Orthorhombic VMnCr from first principles

This crystal was derived from VCr2 (I4/mmm) by making a 2 + 2 superlattice of Cr and Mn (110) planes.

Method
r2SCAN: meta-GGA DFT (VASP), gave the structure
PBEsol: plane-wave DFT (VASP), relaxed for itself
PET-OMat-S: machine-learned potential, relaxed for itself

Computing times, on virtual CPUs of a shared Intel Xeon server
Method | k-points | One run
r2SCAN (VASP) | 8×8×4 | not given
r2SCAN (GPAW) | 8×8×4 | 17 min on 8 CPUs
PBEsol (VASP) | 8×8×4 | not given
PET-OMat-S | n/a | under 1 s on 1 CPU
One run is the wall time to compute the 12-atom cell from scratch, at fixed geometry with those k-points, plus any analysis of its bands, orbitals and charges, which differs between methods.

The properties listed below are for a state with no moment on Cr or Mn. The formation energy's elemental references include antiferromagnetic fcc Mn. The density of states is a broadened average over interpolated bands, and can be 20% or more from the value at the Fermi level itself.

Structure
The crystal is orthorhombic, Cmme (No. 67), with a = 4.025 Å, b = 8.557 Å, c = 8.048 Å. Its sites are V 4g (0, 1/4, 0.623), 4g (0, 1/4, 0.127); Mn 8m (0, 0.083, 0.376); Cr 8m (0, 0.579, 0.127).

Properties
Method | Formation energy (eV/atom) | Volume per atom (Å³) | Bulk modulus (GPa) | Density of states within 0.4 eV of E_F (states/eV per atom)
r2SCAN | 0.101 | 11.55 | n/a | 0.80
PBEsol | −0.130 | 11.36 | n/a | 0.91
PET-OMat-S | −0.123 | 11.79 | 204 | n/a

It has no band gap in r2SCAN, and the states at the Fermi level are mainly Mn d, Cr d and V d.

Stability
At 0 K, PET-OMat-S finds no imaginary vibration in a supercell of 48 atoms. In r2SCAN it is unstable against its elements.